Relaxed structures: Sr8Ir4CoPt3

In Sr8Ir4CoPt3, every Pt atom was replaced by Fe, Cu or Pd. Each began in the structure of Sr8Ir4CoPt3, and the atoms and the lattice relaxed within its symmetry.

Sr8Ir4CoPt3 (R3m), spin-polarized, relaxed in r2SCAN (VASP):
{"group": "R3m", "cell": {"a": 8.686, "c": 24.456}, "sites": [["Co", "3a", 0, 0, 0.0845], ["Ir", "3a", 0, 0, 0.7512], ["Ir", "9b", 0.0181, 0.509, 0.7511], ["Pt", "9b", 0.0019, 0.5009, 0.0847], ["Sr", "3a", 0, 0, 0.3387], ["Sr", "3a", 0, 0, 0.4971], ["Sr", "9b", 0.0014, 0.5007, 0.4987], ["Sr", "9b", 0.0019, 0.5009, 0.3371]]}

Sr8Ir4Fe3Co (R3m), spin-polarized, relaxed in r2SCAN (VASP):
{"group": "R3m", "cell": {"a": 8.382, "c": 24.484}, "sites": [["Co", "3a", 0, 0, 0.0849], ["Fe", "9b", 0.0054, 0.5027, 0.0849], ["Ir", "3a", 0, 0, 0.7508], ["Ir", "9b", 0.0061, 0.503, 0.751], ["Sr", "3a", 0, 0, 0.3324], ["Sr", "3a", 0, 0, 0.5036], ["Sr", "9b", 0.0002, 0.5001, 0.5033], ["Sr", "9b", 0.1667, 0.3334, 0.6658]]}

Sr8Ir4CoCu3 (R3m), spin-polarized, relaxed in r2SCAN (VASP) (doubtful):
{"group": "R3m", "cell": {"a": 8.511, "c": 23.921}, "sites": [["Co", "3a", 0, 0, 0.0847], ["Cu", "9b", 0.0016, 0.5008, 0.0846], ["Ir", "3a", 0, 0, 0.7512], ["Ir", "9b", 0.0117, 0.5059, 0.7512], ["Sr", "3a", 0, 0, 0.3357], ["Sr", "3a", 0, 0, 0.5], ["Sr", "9b", 0.0037, 0.5018, 0.5011], ["Sr", "9b", 0.0037, 0.5019, 0.3347]]}

Sr8Ir4CoPd3 (R3m), spin-polarized, relaxed in r2SCAN (VASP):
{"group": "R3m", "cell": {"a": 8.701, "c": 24.224}, "sites": [["Co", "3a", 0, 0, 0.5846], ["Ir", "3a", 0, 0, 0.2512], ["Ir", "9b", 0.0199, 0.51, 0.2511], ["Pd", "9b", 0.0034, 0.5017, 0.5847], ["Sr", "3a", 0, 0, 0.8381], ["Sr", "3a", 0, 0, 0.9976], ["Sr", "9b", 0.0022, 0.5011, 0.999], ["Sr", "9b", 0.0026, 0.5013, 0.8368]]}

Sr8Ir4Fe3Co (R3m), held on the lattice of Sr8Ir4CoPt3, spin-polarized, relaxed in PBEsol (Quantum ESPRESSO):
{"group": "R3m", "cell": {"a": 8.608, "c": 23.82}, "sites": [["Co", "3a", 0, 0, 0.0848], ["Fe", "9b", 0.0032, 0.5016, 0.0847], ["Ir", "3a", 0, 0, 0.751], ["Ir", "9b", 0.0027, 0.5013, 0.7511], ["Sr", "3a", 0, 0, 0.3354], ["Sr", "3a", 0, 0, 0.5005], ["Sr", "9b", 0.1673, 0.3345, 0.8337], ["Sr", "9b", 0.1674, 0.3348, 0.6688]]}

Sr8Ir4Fe3Co (R3m), held on the lattice of Sr8Ir4CoPt3, spin-polarized, relaxed in r2SCAN (VASP):
{"group": "R3m", "cell": {"a": 8.685, "c": 24.451}, "sites": [["Co", "3a", 0, 0, 0.415], ["Fe", "9b", 0.1698, 0.3396, 0.7485], ["Ir", "3a", 0, 0, 0.749], ["Ir", "9b", 0.1702, 0.3404, 0.0824], ["Sr", "3a", 0, 0, 0.165], ["Sr", "3a", 0, 0, 0.9991], ["Sr", "9b", 0.0001, 0.5001, 0.1646], ["Sr", "9b", 0.1667, 0.3334, 0.333]]}
